Relaxed structures: LuYAl2O6

Hydrostatic pressure was applied to LuYAl2O6. The atoms and the lattice relaxed at each pressure.

LuYAl2O6 (P4/mmm), unstable to distortion according to a learned potential, relaxed in AM05 (VASP):
{"group": "P4/mmm", "cell": {"a": 3.668, "c": 7.335}, "sites": [["Al", "2g", 0, 0, 0.251], ["Lu", "1d", 0.5, 0.5, 0.5], ["O", "1a", 0, 0, 0], ["O", "1b", 0, 0, 0.5], ["O", "4i", 0, 0.5, 0.2514], ["Y", "1c", 0.5, 0.5, 0]]}

LuYAl2O6 (P4/mmm), unstable to distortion according to a learned potential, relaxed in LAK (VASP):
{"group": "P4/mmm", "cell": {"a": 3.689, "c": 7.38}, "sites": [["Al", "2g", 0, 0, 0.2516], ["Lu", "1d", 0.5, 0.5, 0.5], ["O", "1a", 0, 0, 0], ["O", "1b", 0, 0, 0.5], ["O", "4i", 0, 0.5, 0.2521], ["Y", "1c", 0.5, 0.5, 0]]}

LuYAl2O6 (P4/mmm), at 1.5 GPa, relaxed in PBEsol (GPAW):
{"group": "P4/mmm", "cell": {"a": 3.666, "c": 7.331}, "sites": [["Al", "2g", 0, 0, 0.2508], ["Lu", "1d", 0.5, 0.5, 0.5], ["O", "1a", 0, 0, 0], ["O", "1b", 0, 0, 0.5], ["O", "4i", 0, 0.5, 0.2512], ["Y", "1c", 0.5, 0.5, 0]]}

LuYAl2O6 (P4/mmm), at 1.5 GPa, relaxed in LAK (VASP):
{"group": "P4/mmm", "cell": {"a": 3.681, "c": 7.364}, "sites": [["Al", "2g", 0, 0, 0.2516], ["Lu", "1d", 0.5, 0.5, 0.5], ["O", "1a", 0, 0, 0], ["O", "1b", 0, 0, 0.5], ["O", "4i", 0, 0.5, 0.2521], ["Y", "1c", 0.5, 0.5, 0]]}

LuYAl2O6 (P4/mmm), at 3 GPa, relaxed in PBEsol (GPAW):
{"group": "P4/mmm", "cell": {"a": 3.658, "c": 7.315}, "sites": [["Al", "2g", 0, 0, 0.2508], ["Lu", "1d", 0.5, 0.5, 0.5], ["O", "1a", 0, 0, 0], ["O", "1b", 0, 0, 0.5], ["O", "4i", 0, 0.5, 0.2512], ["Y", "1c", 0.5, 0.5, 0]]}

LuYAl2O6 (P4/mmm), at 3 GPa, relaxed in LAK (VASP):
{"group": "P4/mmm", "cell": {"a": 3.673, "c": 7.348}, "sites": [["Al", "2g", 0, 0, 0.2516], ["Lu", "1d", 0.5, 0.5, 0.5], ["O", "1a", 0, 0, 0], ["O", "1b", 0, 0, 0.5], ["O", "4i", 0, 0.5, 0.2521], ["Y", "1c", 0.5, 0.5, 0]]}

LuYAl2O6 (P4/mmm), at 4.5 GPa, relaxed in PBEsol (GPAW):
{"group": "P4/mmm", "cell": {"a": 3.65, "c": 7.299}, "sites": [["Al", "2g", 0, 0, 0.2508], ["Lu", "1d", 0.5, 0.5, 0.5], ["O", "1a", 0, 0, 0], ["O", "1b", 0, 0, 0.5], ["O", "4i", 0, 0.5, 0.2512], ["Y", "1c", 0.5, 0.5, 0]]}

LuYAl2O6 (P4/mmm), at 4.5 GPa, relaxed in LAK (VASP):
{"group": "P4/mmm", "cell": {"a": 3.665, "c": 7.331}, "sites": [["Al", "2g", 0, 0, 0.2515], ["Lu", "1d", 0.5, 0.5, 0.5], ["O", "1a", 0, 0, 0], ["O", "1b", 0, 0, 0.5], ["O", "4i", 0, 0.5, 0.2521], ["Y", "1c", 0.5, 0.5, 0]]}

LuYAl2O6 (P4/mmm), at 6 GPa, relaxed in PBEsol (GPAW):
{"group": "P4/mmm", "cell": {"a": 3.642, "c": 7.284}, "sites": [["Al", "2g", 0, 0, 0.2508], ["Lu", "1d", 0.5, 0.5, 0.5], ["O", "1a", 0, 0, 0], ["O", "1b", 0, 0, 0.5], ["O", "4i", 0, 0.5, 0.2512], ["Y", "1c", 0.5, 0.5, 0]]}

LuYAl2O6 (P4/mmm), at 6 GPa, relaxed in AM05 (VASP):
{"group": "P4/mmm", "cell": {"a": 3.635, "c": 7.27}, "sites": [["Al", "2g", 0, 0, 0.2509], ["Lu", "1d", 0.5, 0.5, 0.5], ["O", "1a", 0, 0, 0], ["O", "1b", 0, 0, 0.5], ["O", "4i", 0, 0.5, 0.2514], ["Y", "1c", 0.5, 0.5, 0]]}

LuYAl2O6 (P4/mmm), at 6 GPa, relaxed in LAK (VASP):
{"group": "P4/mmm", "cell": {"a": 3.658, "c": 7.313}, "sites": [["Al", "2g", 0, 0, 0.2515], ["Lu", "1d", 0.5, 0.5, 0.5], ["O", "1a", 0, 0, 0], ["O", "1b", 0, 0, 0.5], ["O", "4i", 0, 0.5, 0.2521], ["Y", "1c", 0.5, 0.5, 0]]}
